Relaxed structures: Y2CoNi3As4

In Y2CoNi3As4, one Ni atom in 9 (5-fold site) was replaced by Fe or Cu. All runs used one cell of 30 atoms, in which the atoms and the lattice relaxed.

Y2CoNi3As4 (C222), spin-polarized, relaxed in r2SCAN:
{"group": "C222", "cell": {"a": 5.798, "b": 5.799, "c": 9.462}, "sites": [["As", "2c", 0, 0.5, 0.5], ["As", "2d", 0, 0, 0.5], ["As", "4k", 0.25, 0.25, 0.8663], ["Co", "2a", 0, 0, 0], ["Ni", "2b", 0, 0.5, 0], ["Ni", "4k", 0.25, 0.25, 0.6213], ["Y", "4k", 0.25, 0.25, 0.248]]}

Y2CoNi3As4 (started in C222), spin-polarized, relaxed in PBEsol (doubtful: it relaxed to a cell whose proportions differ from the given one's by over 8%):
{"group": "P-4m2", "cell": {"a": 4.064, "c": 9.367}, "sites": [["As", "1c", 0.5, 0.5, 0.5], ["As", "1d", 0, 0, 0.5], ["As", "2g", 0, 0.5, 0.1299], ["Co", "1a", 0, 0, 0], ["Ni", "1b", 0.5, 0.5, 0], ["Ni", "2g", 0, 0.5, 0.3755], ["Y", "2g", 0, 0.5, 0.7529]]}

Y2CoNi3As4 (C222), spin-polarized, relaxed in HSE06:
{"group": "C222", "cell": {"a": 5.786, "b": 5.79, "c": 9.506}, "sites": [["As", "2c", 0, 0.5, 0.5], ["As", "2d", 0, 0, 0.5], ["As", "4k", 0.25, 0.25, 0.135], ["Co", "2a", 0, 0, 0], ["Ni", "2b", 0, 0.5, 0], ["Ni", "4k", 0.25, 0.25, 0.3794], ["Y", "4k", 0.25, 0.25, 0.7526]]}

Fe substituting for Ni (5-fold site) in Y2CoNi3As4 (C222), 1 in 9, spin-polarized, relaxed in r2SCAN (doubtful):
30
Lattice="4.1002 4.0987 0 -8.1911 4.0894 0 0 0 9.4659" pbc="T T T"
Co 0.002 0.02 0.004
Ni -2.029 2.047 0.004
Ni 2.033 2.048 0.004
Co -4.094 4.093 0
Co 0.001 4.076 0.004
Ni -2.044 6.142 0.001
As -6.146 4.095 1.266
As -2.042 4.09 1.266
As 2.052 4.097 1.262
Y 0.002 2.048 2.37
Y -4.099 6.148 2.362
Y 0.011 6.135 2.362
Ni -6.136 4.085 3.578
Ni -2.052 4.1 3.578
Ni 2.052 4.097 3.578
As 0 0.01 4.733
As -2.039 2.046 4.734
As 2.042 2.049 4.734
As -4.094 4.093 4.744
As 0.003 4.086 4.733
As -2.044 6.142 4.743
Fe 0.002 2.048 5.832
Ni -4.098 2.046 5.882
Ni -4.09 6.139 5.882
Y -6.139 4.088 7.129
Y -2.049 4.097 7.129
Y 2.052 4.097 7.123
As 0.002 2.048 8.143
As 0.016 6.13 8.205
As -4.104 6.153 8.205

Fe substituting for Ni (5-fold site) in Y2CoNi3As4 (C222), 1 in 9, spin-polarized, relaxed in PBEsol (doubtful: it relaxed to a cell whose proportions differ from the given one's by over 8%):
30
Lattice="4.0539 4.0573 0 -8.1045 4.054 0 0 0 9.3854" pbc="T T T"
Co 0 0.026 0.002
Ni -1.997 2.028 0.004
Ni 1.999 2.028 0.004
Co 0.001 4.03 0.002
Ni -2.025 6.084 0
As -6.081 4.057 1.23
As -2.022 4.053 1.23
As 2.028 4.057 1.23
Y -4.063 6.097 2.342
Y 0.014 6.071 2.342
Y 0.001 2.028 2.359
Ni -6.07 4.047 3.521
Ni -2.033 4.063 3.521
Ni 2.028 4.057 3.527
As 0.001 0.017 4.699
As -2.014 2.029 4.698
As 2.015 2.027 4.698
As 0 4.04 4.699
As -4.052 4.055 4.713
As -2.025 6.084 4.708
Fe 0.001 2.028 5.779
Ni -4.053 6.087 5.862
Ni 0.004 6.08 5.862
Y -6.078 4.054 7.068
Y -2.026 4.057 7.068
Y 2.028 4.057 7.061
As 0.001 2.028 8.07
As -4.066 6.1 8.164
As 0.016 6.068 8.164
Co -4.052 4.055 9.384

Cu substituting for Ni (5-fold site) in Y2CoNi3As4 (C222), 1 in 9, spin-polarized, relaxed in r2SCAN:
30
Lattice="4.0956 4.0965 0 -8.204 4.1094 0 0 0 9.5312" pbc="T T T"
Ni -2.072 2.054 0.007
Co -0.005 4.123 0.006
Ni -6.137 6.157 0.007
Co -4.108 8.184 0.006
As -6.15 4.102 1.274
As -2.058 4.108 1.274
As 2.046 4.099 1.277
Y -4.109 2.062 2.338
Y -0.002 2.05 2.318
Y -4.1 6.148 2.338
Ni -6.149 4.101 3.599
Ni -2.059 4.109 3.599
Ni 2.046 4.099 3.597
As -2.083 2.051 4.739
As -0.002 4.134 4.739
As -6.125 6.159 4.739
As -4.111 8.172 4.739
As -4.104 4.105 4.764
As -2.056 6.153 4.765
Ni -4.106 2.059 5.933
Ni -4.102 6.151 5.933
Cu -0.002 2.05 6.014
Y -6.143 4.098 7.174
Y -2.065 4.113 7.174
Y 2.046 4.099 7.186
As -4.107 2.061 8.253
As -0.002 2.05 8.336
As -4.101 6.149 8.253
Co -4.104 4.105 9.527
Ni -2.056 6.153 9.527

Cu substituting for Ni (5-fold site) in Y2CoNi3As4 (C222), 1 in 9, spin-polarized, relaxed in PBEsol (doubtful: it relaxed to a cell whose proportions differ from the given one's by over 8%):
30
Lattice="4.0647 4.0606 0 -8.141 4.0723 0 0 0 9.423" pbc="T T T"
Ni -2.069 2.04 0.005
Co -0.011 4.094 0.007
Ni -6.076 6.097 0.005
Co -4.069 8.103 0.007
As -6.101 4.066 1.222
As -2.044 4.071 1.222
As 2.03 4.063 1.217
Y -4.075 2.041 2.312
Y -0.002 2.032 2.286
Y -4.07 6.096 2.312
Ni -6.103 4.067 3.53
Ni -2.042 4.07 3.53
Ni 2.03 4.063 3.525
As -2.064 2.032 4.687
As -4.072 4.068 4.708
As -0.002 4.09 4.683
As -6.081 6.105 4.687
As -2.04 6.099 4.71
As -4.078 8.108 4.683
Ni -4.075 2.039 5.89
Ni -4.069 6.098 5.89
Cu -0.002 2.032 5.976
Y -6.102 4.067 7.098
Y -2.043 4.07 7.098
Y 2.03 4.063 7.116
As -4.08 2.047 8.193
As -4.065 6.09 8.193
As -0.002 2.032 8.293
Co -4.072 4.068 9.418
Ni -2.04 6.099 9.418

Cu substituting for Ni (5-fold site) in Y2CoNi3As4 (C222), 1 in 9, spin-polarized, relaxed in HSE06:
30
Lattice="4.0891 4.0928 0 -8.1861 4.1007 0 0 0 9.5916" pbc="T T T"
Ni -2.062 2.048 0.008
Co -0.003 4.118 0.007
Ni -6.126 6.148 0.008
Co -4.096 8.171 0.007
As -6.137 4.095 1.294
As -2.052 4.101 1.294
As 2.043 4.094 1.296
Y -0.001 2.048 2.326
Y -4.099 2.059 2.339
Y -4.089 6.137 2.339
Ni -6.131 4.087 3.626
Ni -2.058 4.109 3.626
Ni 2.043 4.094 3.618
As -2.085 2.047 4.76
As -4.094 4.098 4.794
As 0.003 4.141 4.765
As -6.104 6.149 4.76
As -2.05 6.144 4.797
As -4.102 8.148 4.765
Ni -4.097 2.058 5.973
Ni -4.092 6.138 5.973
Cu -0.001 2.048 6.059
Y -6.125 4.085 7.23
Y -2.063 4.112 7.23
Y 2.043 4.094 7.245
As -4.097 2.058 8.295
As -4.092 6.138 8.295
As -0.001 2.048 8.38
Co -4.094 4.098 9.589
Ni -2.05 6.144 9.586
